Relaxed structures: MnFe6

Films of MnFe6 were cut with (001) or (100) faces. Each has the bulk's composition, and bare surfaces. Indices refer to the conventional cell of the ordered crystal (C2/m). On the cubic axes of the simpler crystal in which Mn and Fe aren't told apart, (001) is of the type {331} and (100) is of the type {211}. The in-plane lattice was held at the bulk's, and all atoms relaxed.

The (100) surface of MnFe6 (C2/m), 10.1 Å film, spin-polarized, relaxed in PBE (doubtful):
14
Lattice="2.4699 0 0 0 6.0884 0 0 0 22.3357" pbc="T T F"
Fe 0 4.075 6.515
Fe 1.235 1.981 7.038
Fe 0 6.068 7.948
Mn 1.235 4.026 8.651
Fe 0 1.957 9.296
Fe 1.235 5.98 10.152
Fe 0 3.973 10.776
Fe 1.235 1.976 11.559
Fe 0 6.057 12.184
Fe 1.235 3.991 13.04
Mn 0 1.922 13.685
Fe 1.235 5.969 14.388
Fe 0 3.967 15.297
Fe 1.235 1.873 15.82
